Relaxed structures: GaAlAs2

Biaxial strain was applied to GaAlAs2 in the (001) plane. Positive strain is tensile. The atoms and the rest of the lattice relaxed, so that the only stress is the imposed one.

GaAlAs2 (P-4m2), -2% biaxial strain in the (001) plane, relaxed in PBE (VASP):
{"group": "P-4m2", "cell": {"a": 3.981, "c": 5.834}, "sites": [["Al", "1c", 0.5, 0.5, 0.5], ["As", "2g", 0, 0.5, 0.2512], ["Ga", "1a", 0, 0, 0]]}

GaAlAs2 (P-4m2), -2% biaxial strain in the (001) plane, relaxed in PBEsol (GPAW):
{"group": "P-4m2", "cell": {"a": 3.945, "c": 5.787}, "sites": [["Al", "1c", 0.5, 0.5, 0.5], ["As", "2g", 0, 0.5, 0.2509], ["Ga", "1a", 0, 0, 0]]}

GaAlAs2 (P-4m2), -2% biaxial strain in the (001) plane, relaxed in SCAN (GPAW):
{"group": "P-4m2", "cell": {"a": 3.935, "c": 5.77}, "sites": [["Al", "1c", 0.5, 0.5, 0.5], ["As", "2g", 0, 0.5, 0.2507], ["Ga", "1a", 0, 0, 0]]}

GaAlAs2 (P-4m2), -2% biaxial strain in the (001) plane, relaxed in LDA (CP2K):
{"group": "P-4m2", "cell": {"a": 3.903, "c": 5.72}, "sites": [["Al", "1c", 0.5, 0.5, 0.5], ["As", "2g", 0, 0.5, 0.2504], ["Ga", "1a", 0, 0, 0]]}

GaAlAs2 (P-4m2), -1% biaxial strain in the (001) plane, relaxed in PBEsol (GPAW):
{"group": "P-4m2", "cell": {"a": 3.985, "c": 5.733}, "sites": [["Al", "1c", 0.5, 0.5, 0.5], ["As", "2g", 0, 0.5, 0.2511], ["Ga", "1a", 0, 0, 0]]}

GaAlAs2 (P-4m2), -1% biaxial strain in the (001) plane, relaxed in SCAN (GPAW):
{"group": "P-4m2", "cell": {"a": 3.975, "c": 5.718}, "sites": [["Al", "1c", 0.5, 0.5, 0.5], ["As", "2g", 0, 0.5, 0.2509], ["Ga", "1a", 0, 0, 0]]}

GaAlAs2 (P-4m2), -1% biaxial strain in the (001) plane, relaxed in LDA (CP2K):
{"group": "P-4m2", "cell": {"a": 3.943, "c": 5.669}, "sites": [["Al", "1c", 0.5, 0.5, 0.5], ["As", "2g", 0, 0.5, 0.2506], ["Ga", "1a", 0, 0, 0]]}

GaAlAs2 (P-4m2), +1% biaxial strain in the (001) plane, relaxed in PBE (VASP):
{"group": "P-4m2", "cell": {"a": 4.103, "c": 5.68}, "sites": [["Al", "1c", 0.5, 0.5, 0.5], ["As", "2g", 0, 0.5, 0.2519], ["Ga", "1a", 0, 0, 0]]}

GaAlAs2 (P-4m2), +1% biaxial strain in the (001) plane, relaxed in PBEsol (GPAW):
{"group": "P-4m2", "cell": {"a": 4.066, "c": 5.621}, "sites": [["Al", "1c", 0.5, 0.5, 0.5], ["As", "2g", 0, 0.5, 0.2516], ["Ga", "1a", 0, 0, 0]]}

GaAlAs2 (P-4m2), +1% biaxial strain in the (001) plane, relaxed in SCAN (GPAW):
{"group": "P-4m2", "cell": {"a": 4.056, "c": 5.612}, "sites": [["Al", "1c", 0.5, 0.5, 0.5], ["As", "2g", 0, 0.5, 0.2514], ["Ga", "1a", 0, 0, 0]]}

GaAlAs2 (P-4m2), +1% biaxial strain in the (001) plane, relaxed in LDA (CP2K):
{"group": "P-4m2", "cell": {"a": 4.022, "c": 5.563}, "sites": [["Al", "1c", 0.5, 0.5, 0.5], ["As", "2g", 0, 0.5, 0.2511], ["Ga", "1a", 0, 0, 0]]}

GaAlAs2 (P-4m2), +2% biaxial strain in the (001) plane, relaxed in PBE (VASP):
{"group": "P-4m2", "cell": {"a": 4.144, "c": 5.627}, "sites": [["Al", "1c", 0.5, 0.5, 0.5], ["As", "2g", 0, 0.5, 0.2522], ["Ga", "1a", 0, 0, 0]]}

GaAlAs2 (P-4m2), +2% biaxial strain in the (001) plane, relaxed in PBEsol (GPAW):
{"group": "P-4m2", "cell": {"a": 4.106, "c": 5.564}, "sites": [["Al", "1c", 0.5, 0.5, 0.5], ["As", "2g", 0, 0.5, 0.2518], ["Ga", "1a", 0, 0, 0]]}

GaAlAs2 (P-4m2), +2% biaxial strain in the (001) plane, relaxed in SCAN (GPAW):
{"group": "P-4m2", "cell": {"a": 4.096, "c": 5.557}, "sites": [["Al", "1c", 0.5, 0.5, 0.5], ["As", "2g", 0, 0.5, 0.2517], ["Ga", "1a", 0, 0, 0]]}

GaAlAs2 (P-4m2), +2% biaxial strain in the (001) plane, relaxed in LDA (CP2K):
{"group": "P-4m2", "cell": {"a": 4.062, "c": 5.509}, "sites": [["Al", "1c", 0.5, 0.5, 0.5], ["As", "2g", 0, 0.5, 0.2514], ["Ga", "1a", 0, 0, 0]]}

GaAlAs2 (P-4m2), +2% biaxial strain in the (001) plane, other dimensions held, relaxed in PBE (VASP):
{"group": "P-4m2", "cell": {"a": 4.144, "c": 5.732}, "sites": [["Al", "1c", 0.5, 0.5, 0.5], ["As", "2g", 0, 0.5, 0.2521], ["Ga", "1a", 0, 0, 0]]}

GaAlAs2 (P-4m2), +2% biaxial strain in the (001) plane, other dimensions held, relaxed in PBEsol (GPAW):
{"group": "P-4m2", "cell": {"a": 4.106, "c": 5.678}, "sites": [["Al", "1c", 0.5, 0.5, 0.5], ["As", "2g", 0, 0.5, 0.2515], ["Ga", "1a", 0, 0, 0]]}

GaAlAs2 (P-4m2), +2% biaxial strain in the (001) plane, other dimensions held, relaxed in SCAN (GPAW):
{"group": "P-4m2", "cell": {"a": 4.096, "c": 5.665}, "sites": [["Al", "1c", 0.5, 0.5, 0.5], ["As", "2g", 0, 0.5, 0.2514], ["Ga", "1a", 0, 0, 0]]}

GaAlAs2 (P-4m2), +2% biaxial strain in the (001) plane, other dimensions held, relaxed in LDA (CP2K):
{"group": "P-4m2", "cell": {"a": 4.062, "c": 5.617}, "sites": [["Al", "1c", 0.5, 0.5, 0.5], ["As", "2g", 0, 0.5, 0.2511], ["Ga", "1a", 0, 0, 0]]}
